Relaxed structures: ZrSn2S4Se2

In ZrSn2S4Se2, every Zr atom was replaced by Ti or Hf. Each began in the structure of ZrSn2S4Se2, and the atoms and the lattice relaxed within its symmetry.

ZrSn2S4Se2 (Cm), relaxed in rev-vdW-DF2 (Quantum ESPRESSO):
{"group": "Cm", "cell": {"a": 13.503, "b": 3.739, "c": 8.969, "beta": 104.6}, "sites": [["S", "2a", 0.0291, 0, 0.309], ["S", "2a", 0.1287, 0.5, 0.03], ["S", "2a", 0.3063, 0, 0.3538], ["S", "2a", 0.3581, 0, 0.9691], ["Se", "2a", 0.1936, 0.5, 0.6386], ["Se", "2a", 0.4863, 0.5, 0.7019], ["Sn", "2a", 0.1683, 0.5, 0.3237], ["Sn", "2a", 0.3403, 0, 0.656], ["Zr", "2a", 0.4893, 0.5, 0.0179]]}

TiSn2S4Se2 (Cm), relaxed in HSE06+D3 (VASP):
{"group": "Cm", "cell": {"a": 13.875, "b": 3.622, "c": 8.819, "beta": 106.95}, "sites": [["S", "2a", 0.0305, 0, 0.2946], ["S", "2a", 0.1215, 0.5, 0.0267], ["S", "2a", 0.299, 0, 0.3573], ["S", "2a", 0.3746, 0, 0.975], ["Se", "2a", 0.1951, 0.5, 0.6414], ["Se", "2a", 0.4801, 0.5, 0.7054], ["Sn", "2a", 0.166, 0.5, 0.3236], ["Sn", "2a", 0.3377, 0, 0.6636], ["Ti", "2a", 0.4954, 0.5, 0.0124]]}

TiSn2S4Se2 (Cm), relaxed in rev-vdW-DF2 (Quantum ESPRESSO):
{"group": "Cm", "cell": {"a": 13.49, "b": 3.665, "c": 8.773, "beta": 104.69}, "sites": [["S", "2a", 0.0257, 0, 0.2983], ["S", "2a", 0.1226, 0.5, 0.0227], ["S", "2a", 0.3069, 0, 0.3515], ["S", "2a", 0.3689, 0, 0.9792], ["Se", "2a", 0.1916, 0.5, 0.6421], ["Se", "2a", 0.4868, 0.5, 0.7094], ["Sn", "2a", 0.1677, 0.5, 0.3193], ["Sn", "2a", 0.3396, 0, 0.6594], ["Ti", "2a", 0.4903, 0.5, 0.0181]]}

TiSn2S4Se2 (Cm), relaxed in r2SCAN+D3(BJ) (VASP):
{"group": "Cm", "cell": {"a": 13.617, "b": 3.639, "c": 8.753, "beta": 105.58}, "sites": [["S", "2a", 0.0283, 0, 0.2967], ["S", "2a", 0.124, 0.5, 0.0255], ["S", "2a", 0.3021, 0, 0.3553], ["S", "2a", 0.372, 0, 0.9763], ["Se", "2a", 0.1925, 0.5, 0.6432], ["Se", "2a", 0.4824, 0.5, 0.7036], ["Sn", "2a", 0.1663, 0.5, 0.3229], ["Sn", "2a", 0.3377, 0, 0.6634], ["Ti", "2a", 0.4947, 0.5, 0.013]]}

HfSn2S4Se2 (Cm), relaxed in HSE06+D3 (VASP):
{"group": "Cm", "cell": {"a": 13.918, "b": 3.685, "c": 9.01, "beta": 106.95}, "sites": [["Hf", "2a", 0.4963, 0.5, 0.0105], ["S", "2a", 0.0327, 0, 0.301], ["S", "2a", 0.1288, 0.5, 0.0345], ["S", "2a", 0.298, 0, 0.3616], ["S", "2a", 0.3674, 0, 0.9669], ["Se", "2a", 0.1956, 0.5, 0.6384], ["Se", "2a", 0.4779, 0.5, 0.6976], ["Sn", "2a", 0.1663, 0.5, 0.3279], ["Sn", "2a", 0.337, 0, 0.6616]]}

HfSn2S4Se2 (Cm), relaxed in rev-vdW-DF2 (Quantum ESPRESSO):
{"group": "Cm", "cell": {"a": 13.555, "b": 3.722, "c": 8.94, "beta": 104.74}, "sites": [["Hf", "2a", 0.4933, 0.5, 0.0137], ["S", "2a", 0.0278, 0, 0.3043], ["S", "2a", 0.1299, 0.5, 0.0289], ["S", "2a", 0.3046, 0, 0.3556], ["S", "2a", 0.3626, 0, 0.9722], ["Se", "2a", 0.1919, 0.5, 0.6413], ["Se", "2a", 0.4844, 0.5, 0.6991], ["Sn", "2a", 0.1671, 0.5, 0.3252], ["Sn", "2a", 0.3384, 0, 0.6598]]}

HfSn2S4Se2 (Cm), relaxed in r2SCAN+D3(BJ) (VASP):
{"group": "Cm", "cell": {"a": 13.685, "b": 3.696, "c": 8.915, "beta": 105.59}, "sites": [["Hf", "2a", 0.4961, 0.5, 0.0106], ["S", "2a", 0.0305, 0, 0.3024], ["S", "2a", 0.1305, 0.5, 0.0318], ["S", "2a", 0.3008, 0, 0.359], ["S", "2a", 0.3658, 0, 0.9699], ["Se", "2a", 0.193, 0.5, 0.6411], ["Se", "2a", 0.48, 0.5, 0.6957], ["Sn", "2a", 0.1666, 0.5, 0.3273], ["Sn", "2a", 0.3368, 0, 0.6621]]}

TiSn2S4Se2 (Cm), held on the lattice of ZrSn2S4Se2, relaxed in HSE06+D3 (VASP):
{"group": "Cm", "cell": {"a": 13.873, "b": 3.703, "c": 9.058, "beta": 106.81}, "sites": [["S", "2a", 0.0313, 0, 0.2897], ["S", "2a", 0.121, 0.5, 0.0325], ["S", "2a", 0.2992, 0, 0.3623], ["S", "2a", 0.3754, 0, 0.9702], ["Se", "2a", 0.1951, 0.5, 0.6344], ["Se", "2a", 0.4794, 0.5, 0.712], ["Sn", "2a", 0.1666, 0.5, 0.3223], ["Sn", "2a", 0.3375, 0, 0.6624], ["Ti", "2a", 0.4944, 0.5, 0.0143]]}

TiSn2S4Se2 (Cm), held on the lattice of ZrSn2S4Se2, relaxed in rev-vdW-DF2 (Quantum ESPRESSO):
{"group": "Cm", "cell": {"a": 13.504, "b": 3.739, "c": 8.97, "beta": 104.6}, "sites": [["S", "2a", 0.0266, 0, 0.2939], ["S", "2a", 0.1225, 0.5, 0.0272], ["S", "2a", 0.3067, 0, 0.3556], ["S", "2a", 0.3707, 0, 0.9762], ["Se", "2a", 0.1913, 0.5, 0.6367], ["Se", "2a", 0.4856, 0.5, 0.7143], ["Sn", "2a", 0.1681, 0.5, 0.3181], ["Sn", "2a", 0.3389, 0, 0.6586], ["Ti", "2a", 0.4897, 0.5, 0.0194]]}

TiSn2S4Se2 (Cm), held on the lattice of ZrSn2S4Se2, relaxed in r2SCAN+D3(BJ) (VASP):
{"group": "Cm", "cell": {"a": 13.639, "b": 3.716, "c": 8.951, "beta": 105.36}, "sites": [["S", "2a", 0.0293, 0, 0.2926], ["S", "2a", 0.1235, 0.5, 0.0302], ["S", "2a", 0.3018, 0, 0.3592], ["S", "2a", 0.3733, 0, 0.9726], ["Se", "2a", 0.1926, 0.5, 0.6378], ["Se", "2a", 0.4813, 0.5, 0.7085], ["Sn", "2a", 0.1668, 0.5, 0.3218], ["Sn", "2a", 0.3374, 0, 0.6625], ["Ti", "2a", 0.494, 0.5, 0.0148]]}
